Relaxed structures: CoAgCu

One point defect at a time was put into CoAgCu: Co vacancy; Cu-on-Co antisite. The perfect cell has 36 atoms. Its lattice was held, and the atoms relaxed.

CoAgCu (C2/m), spin-polarized, relaxed in PBEsol:
{"group": "C2/m", "cell": {"a": 8.594, "b": 2.659, "c": 7.361, "beta": 113.06}, "sites": [["Ag", "4i", 0.1682, 0.5, 0.6027], ["Co", "4i", 0.1618, 0.5, 0.0576], ["Cu", "4i", 0.0053, 0, 0.2294]]}

A neutral Co vacancy in CoAgCu (C2/m), 36-atom cell, spin-polarized, relaxed in PBEsol:
35
Lattice="0 7.9779 0 -2.6215 3.9889 -6.4032 -8.4508 0 1.5621" pbc="T T T"
Co -5.584 6.57 -5.495
Co -5.584 9.385 -5.495
Co -5.64 3.989 -5.425
Cu -2.993 6.733 -5.006
Cu -2.993 9.223 -5.006
Cu -2.894 3.989 -4.681
Co -9.79 5.244 -4.655
Co -9.617 7.978 -4.717
Co -9.79 10.711 -4.655
Cu -7.185 7.978 -4.014
Cu -7.165 5.303 -3.919
Cu -7.165 10.653 -3.919
Ag -4.706 7.978 -3.403
Ag -4.618 2.651 -3.279
Ag -4.618 5.327 -3.279
Ag -8.968 6.635 -2.51
Ag -8.968 9.321 -2.51
Ag -8.895 3.989 -2.385
Ag -2.22 7.978 -2.435
Ag -2.13 2.674 -2.173
Ag -2.13 5.304 -2.173
Ag -6.414 6.649 -1.596
Ag -6.414 9.306 -1.596
Ag -6.386 3.989 -1.491
Cu -3.915 1.289 -0.907
Cu -3.915 6.689 -0.907
Cu -3.941 3.989 -0.819
Co -1.303 1.183 -0.154
Co -1.303 6.795 -0.154
Cu -8.145 7.978 -0.126
Cu -8.117 2.646 0.025
Cu -8.117 5.332 0.025
Co -5.461 2.56 0.62
Co -5.461 5.418 0.62
Co -5.485 7.978 0.614

A neutral Co vacancy in CoAgCu (C2/m), 36-atom cell, spin-polarized, relaxed in r2SCAN:
35
Lattice="0 8.0417 0 -2.6356 4.0208 -6.5454 -8.4825 0 1.5911" pbc="T T T"
Co -5.582 6.662 -5.586
Co -5.582 9.422 -5.586
Co -5.646 4.021 -5.533
Cu -3.027 6.792 -5.116
Cu -3.027 9.291 -5.116
Cu -2.942 4.021 -4.789
Co -9.868 5.31 -4.772
Co -9.669 8.042 -4.833
Co -9.868 10.773 -4.772
Cu -7.203 8.042 -4.109
Cu -7.213 5.351 -4.015
Cu -7.213 10.732 -4.015
Ag -4.709 8.042 -3.424
Ag -4.639 2.672 -3.343
Ag -4.639 5.37 -3.343
Ag -9.008 6.69 -2.58
Ag -9.008 9.393 -2.58
Ag -8.954 4.021 -2.47
Ag -2.212 8.042 -2.48
Ag -2.132 2.694 -2.214
Ag -2.132 5.348 -2.214
Ag -6.416 4.021 -1.557
Ag -6.436 6.703 -1.637
Ag -6.436 9.38 -1.637
Cu -3.922 1.297 -0.901
Cu -3.922 6.745 -0.901
Cu -3.944 4.021 -0.836
Co -1.283 1.176 -0.176
Co -1.283 6.866 -0.176
Cu -8.157 8.042 -0.156
Cu -8.132 2.679 -0.008
Cu -8.132 5.362 -0.008
Co -5.485 2.586 0.604
Co -5.485 5.455 0.604
Co -5.535 8.042 0.665

A neutral Cu-on-Co antisite in CoAgCu (C2/m), 36-atom cell, spin-polarized, relaxed in PBEsol:
36
Lattice="0 7.9779 0 -2.6215 3.9889 -6.4032 -8.4508 0 1.5621" pbc="T T T"
Co -5.607 6.571 -5.45
Co -5.607 9.385 -5.45
Co -5.616 3.989 -5.442
Cu -2.947 6.644 -4.812
Cu -2.947 9.311 -4.812
Cu -2.929 3.989 -4.721
Co -9.794 5.276 -4.667
Co -9.704 7.978 -4.71
Co -9.794 10.679 -4.667
Cu -7.18 7.978 -4.006
Cu -7.173 5.302 -3.94
Cu -7.173 10.654 -3.94
Ag -4.672 2.662 -3.271
Ag -4.672 5.316 -3.271
Ag -4.695 7.978 -3.347
Ag -8.89 3.989 -2.452
Ag -8.915 6.646 -2.516
Ag -8.915 9.31 -2.516
Ag -2.183 7.978 -2.395
Ag -2.165 2.653 -2.322
Ag -2.165 5.325 -2.322
Ag -6.397 6.651 -1.571
Ag -6.397 9.305 -1.571
Ag -6.378 3.989 -1.494
Cu -3.901 1.307 -0.895
Cu -3.901 6.671 -0.895
Cu -3.889 3.989 -0.825
Co -1.302 1.252 -0.158
Cu -1.277 3.989 -0.214
Co -1.302 6.726 -0.158
Cu -8.135 7.978 -0.101
Cu -8.124 2.63 -0.046
Cu -8.124 5.348 -0.046
Co -5.473 2.597 0.624
Co -5.473 5.381 0.624
Co -5.486 7.978 0.616

A neutral Cu-on-Co antisite in CoAgCu (C2/m), 36-atom cell, spin-polarized, relaxed in r2SCAN:
36
Lattice="0 8.0417 0 -2.6356 4.0208 -6.5454 -8.4825 0 1.5911" pbc="T T T"
Co -5.658 4.021 -5.554
Co -5.609 6.632 -5.551
Co -5.609 9.452 -5.551
Cu -2.983 6.713 -4.945
Cu -2.983 9.37 -4.945
Cu -2.976 4.021 -4.812
Co -9.872 5.31 -4.772
Co -9.722 8.042 -4.82
Co -9.872 10.773 -4.772
Cu -7.193 8.042 -4.101
Cu -7.228 5.34 -4.029
Cu -7.228 10.744 -4.029
Ag -4.703 8.042 -3.388
Ag -4.697 2.681 -3.339
Ag -4.697 5.361 -3.339
Ag -8.959 6.699 -2.587
Ag -8.959 9.384 -2.587
Ag -8.94 4.021 -2.511
Ag -2.186 8.042 -2.458
Ag -2.168 2.673 -2.364
Ag -2.168 5.369 -2.364
Ag -6.423 6.703 -1.611
Ag -6.423 9.38 -1.611
Ag -6.4 4.021 -1.534
Cu -3.908 1.313 -0.905
Cu -3.908 6.728 -0.905
Cu -3.876 4.021 -0.833
Cu -1.253 4.021 -0.252
Co -1.291 1.231 -0.177
Co -1.291 6.811 -0.177
Cu -8.154 8.042 -0.141
Cu -8.141 2.653 -0.046
Cu -8.141 5.389 -0.046
Co -5.486 2.619 0.618
Co -5.486 5.423 0.618
Co -5.533 8.042 0.645
